Relaxed structures: Gd2O3

In Gd2O3, one Gd atom in 16 (site 2 of 2) was replaced by Ca or Y. All runs used one cell of 40 atoms, in which the atoms and the lattice relaxed.

Ca substituting for Gd (site 2 of 2) in Gd2O3 (Ia-3), 1 in 16, spin-polarized, relaxed in PBEsol:
{"group": "C2", "cell": {"a": 15.141, "b": 10.71, "c": 10.706, "beta": 134.97}, "sites": [["Ca", "2a", 0, 0.2806, 0], ["Gd", "2a", 0, 0.7815, 0], ["Gd", "2b", 0, 0.2178, 0.5], ["Gd", "2b", 0, 0.7178, 0.5], ["Gd", "4c", 0, 0.4984, 0.7521], ["Gd", "4c", 0.0008, 0.0009, 0.7516], ["Gd", "4c", 0.2171, 0.2499, 0.9689], ["Gd", "4c", 0.2188, 0.7505, 0.4691], ["Gd", "4c", 0.2486, 0.4982, 0.2802], ["Gd", "4c", 0.2497, 0.0004, 0.2175], ["O", "4c", 0.0987, 0.8701, 0.4891], ["O", "4c", 0.099, 0.3704, 0.7087], ["O", "4c", 0.0993, 0.6298, 0.2083], ["O", "4c", 0.1024, 0.1269, 0.9899], ["O", "4c", 0.1288, 0.6406, 0.7793], ["O", "4c", 0.1294, 0.8586, 0.9788], ["O", "4c", 0.1298, 0.1398, 0.4791], ["O", "4c", 0.1331, 0.3633, 0.2888], ["O", "4c", 0.139, 0.0999, 0.7583], ["O", "4c", 0.1397, 0.9006, 0.2599], ["O", "4c", 0.1404, 0.5996, 0.52], ["O", "4c", 0.1436, 0.4034, 0.0204]]}

Y substituting for Gd (site 2 of 2) in Gd2O3 (Ia-3), 1 in 16, spin-polarized, relaxed in PBEsol:
{"group": "C2", "cell": {"a": 15.138, "b": 10.708, "c": 10.71, "beta": 134.96}, "sites": [["Gd", "2a", 0, 0.7813, 0], ["Gd", "2b", 0, 0.2186, 0.5], ["Gd", "2b", 0, 0.7184, 0.5], ["Gd", "4c", 0.0002, 0.4995, 0.2499], ["Gd", "4c", 0.0005, 0.0007, 0.2499], ["Gd", "4c", 0.2181, 0.2503, 0.9687], ["Gd", "4c", 0.2188, 0.7499, 0.469], ["Gd", "4c", 0.2495, 0.0006, 0.2179], ["Gd", "4c", 0.2498, 0.4995, 0.2809], ["O", "4c", 0.0982, 0.1309, 0.9902], ["O", "4c", 0.0996, 0.8709, 0.49], ["O", "4c", 0.0997, 0.629, 0.2091], ["O", "4c", 0.0998, 0.3708, 0.7093], ["O", "4c", 0.1284, 0.3577, 0.2773], ["O", "4c", 0.1292, 0.86, 0.9785], ["O", "4c", 0.1293, 0.1405, 0.4794], ["O", "4c", 0.1293, 0.6406, 0.7799], ["O", "4c", 0.1388, 0.3998, 0.0192], ["O", "4c", 0.1406, 0.5993, 0.5197], ["O", "4c", 0.1408, 0.9001, 0.2615], ["O", "4c", 0.1408, 0.0994, 0.7623], ["Y", "2a", 0, 0.2824, 0]]}
